Triclinic H2InIBr4 from first principles

This crystal was built from H2GaCl5 (P1) by replacing Ga by In, then replacing Cl by I, then replacing 80% of the I by Br in an ordered pattern.

Method
We optimised the atoms and lattice with plane-wave r2SCAN+D3(BJ) in our DFT code. We then ran G0W0@r2SCAN (VASP) on the result.

Computing times, on virtual CPUs of a shared Intel Xeon server
Method | k-points | One run
r2SCAN+D3(BJ) (our DFT code) | 5×4×4 | 2.5 min on 2 CPUs
r2SCAN+D4 (our DFT code) | 5×4×4 | 2.4 min on 1 CPU
RS-DDH (VASP) | 3×2×2 | not given
HSE06+D3(BJ) (our DFT code) | 3×2×2 | 2.6 min on 1 CPU
G0W0@r2SCAN (VASP) | 3×2×2 | not given
evGW0@r2SCAN (VASP) | 3×2×2 | not given
One run is the wall time to compute the 8-atom cell from scratch, at fixed geometry with those k-points, plus any analysis of its bands, orbitals and charges, which differs between methods. One run of RS-DDH (VASP) leaves out the run for its permittivity. Semilocal runs correct the energies, forces and stresses of HSE06+D3(BJ) (our DFT code) for a coarse k-mesh, and a single run's time leaves them out.

The G0W0@r2SCAN gap is rough, as its basis and k-mesh aren't fully converged. Spin-orbit coupling is left out of the properties listed below, though the crystal holds I. The formation energy's elemental references include the Br2 molecule and the I2 molecule.

Structure
The crystal is triclinic (P1). Its primitive cell in extended XYZ format, in Å:
8
Lattice="5.4772 -0.0203 0.1334 2.6949 6.7021 -0.502 2.7896 0.7173 6.6484" pbc="T T T"
H 8.062 5.978 5.8
H 7.918 3.149 3.986
Br 4.072 2.604 5.7
Br 4.117 4.827 0.233
Br 3.931 0.825 2.166
Br 9.341 6.413 4.624
I 6.773 3.793 3.025
In 5.331 0.153 0.26

Stability
At 0 K, r2SCAN+D3(BJ) finds no imaginary vibration at the zone centre. Its r2SCAN+D3(BJ) energy of mixing from H2InI5 and H2InBr5 in the P1 structure is +12 meV/atom.

Properties
Property | r2SCAN+D3(BJ) | G0W0@r2SCAN
Band gap (eV) | 2.83 | 4.92
Formation energy (eV/atom) | −0.696 | n/a
Volume per atom (Å³) | 30.52 | n/a

In r2SCAN+D3(BJ) the gap is direct; the valence edge is mainly I p and Br p; the conduction edge is mainly In s and Br p. The self-consistent evGW0@r2SCAN in the program VASP gives a band gap of 5.23 eV. Local-orbital PBEsol+D3(BJ) in the program SIESTA disagrees on the volume per atom, giving 26.24 Å³. VdW-DF2 in the program VASP has no result, as its relaxation didn't settle in 14 steps.